Relaxed structures: Zn2SiO4

Hydrostatic pressure was applied to Zn2SiO4. The atoms and the lattice relaxed at each pressure.

Zn2SiO4 (I-42d), at 2.5 GPa, relaxed in HSE06 (VASP):
{"group": "I-42d", "cell": {"a": 7.009, "c": 6.447}, "sites": [["O", "16e", 0.0142, 0.1927, 0.8584], ["Si", "4a", 0, 0, 0], ["Zn", "8d", 0.1569, 0.75, 0.625]]}

Zn2SiO4 (I-42d), at 2.5 GPa, relaxed in PBEsol (VASP):
{"group": "I-42d", "cell": {"a": 6.993, "c": 6.403}, "sites": [["O", "16e", 0.0135, 0.1955, 0.8583], ["Si", "4a", 0, 0, 0], ["Zn", "8d", 0.1578, 0.75, 0.625]]}

Zn2SiO4 (I-42d), at 2.5 GPa, relaxed in r2SCAN (VASP):
{"group": "I-42d", "cell": {"a": 6.986, "c": 6.416}, "sites": [["O", "16e", 0.013, 0.1942, 0.8586], ["Si", "4a", 0, 0, 0], ["Zn", "8d", 0.158, 0.75, 0.625]]}

Zn2SiO4 (I-42d), at 5 GPa, relaxed in HSE06 (VASP):
{"group": "I-42d", "cell": {"a": 6.968, "c": 6.417}, "sites": [["O", "16e", 0.0124, 0.1941, 0.8592], ["Si", "4a", 0, 0, 0], ["Zn", "8d", 0.1579, 0.75, 0.625]]}

Zn2SiO4 (I-42d), at 5 GPa, relaxed in PBEsol (VASP):
{"group": "I-42d", "cell": {"a": 6.951, "c": 6.373}, "sites": [["O", "16e", 0.0111, 0.1972, 0.8595], ["Si", "4a", 0, 0, 0], ["Zn", "8d", 0.1593, 0.75, 0.625]]}

Zn2SiO4 (I-42d), at 5 GPa, relaxed in r2SCAN (VASP):
{"group": "I-42d", "cell": {"a": 6.947, "c": 6.388}, "sites": [["O", "16e", 0.011, 0.1957, 0.8596], ["Si", "4a", 0, 0, 0], ["Zn", "8d", 0.1592, 0.75, 0.625]]}

Zn2SiO4 (I-42d), at 7.5 GPa, relaxed in HSE06 (VASP):
{"group": "I-42d", "cell": {"a": 6.93, "c": 6.394}, "sites": [["O", "16e", 0.0105, 0.1955, 0.8601], ["Si", "4a", 0, 0, 0], ["Zn", "8d", 0.159, 0.75, 0.625]]}

Zn2SiO4 (I-42d), at 7.5 GPa, relaxed in PBEsol (VASP):
{"group": "I-42d", "cell": {"a": 6.907, "c": 6.35}, "sites": [["O", "16e", 0.0081, 0.1992, 0.861], ["Si", "4a", 0, 0, 0], ["Zn", "8d", 0.1611, 0.75, 0.625]]}

Zn2SiO4 (I-42d), at 7.5 GPa, relaxed in r2SCAN (VASP):
{"group": "I-42d", "cell": {"a": 6.896, "c": 6.381}, "sites": [["O", "16e", 0.0086, 0.1975, 0.861], ["Si", "4a", 0, 0, 0], ["Zn", "8d", 0.1595, 0.75, 0.625]]}
